Computed properties of BaSrBi (I4/mmm)

The starting structure is that of Sr2Bi (I4/mmm), with half of the Sr replaced by Ba in one ordered arrangement.

Method
The geometry is from PBEsol (VASP, 450 eV cutoff) under symmetry constraints. Values from the machine-learned potential PET-MAD-S 1.6 follow a separate relaxation.

Computing times, on virtual CPUs of a shared server
Method | k-points | One run
PBEsol (VASP) | 5×5×5 | 4.9 min on 1 CPU
PET-MAD-S 1.6 | n/a | under 1 s on 1 CPU
One run is the wall time to compute the 6-atom cell from scratch, at fixed geometry with those k-points, plus any analysis of its bands, orbitals and charges, which differs between methods.

Structure
{"space_group": "I4/mmm (No. 139)", "abc_angstrom": [5.08, 5.08, 18.555], "angles": [90, 90, 90], "sites": [["Sr", "4e", 0, 0, 0.3192], ["Ba", "4c", 0, 0.5, 0], ["Bi", "4e", 0, 0, 0.1389]]}

Properties
Method | Formation energy (eV/atom) | Volume per atom (Å³) | Bulk modulus (GPa) | Highest TO phonon at Γ (cm⁻¹)
PBEsol | −0.756 | 39.90 | 23 | 111
PET-MAD-S 1.6 | −0.950 | 41.38 | 24 | 112

It has no band gap in PBEsol.

Stability
At 0 K, PBEsol finds it unstable, with imaginary vibration at the zone centre (down to 102i cm⁻¹).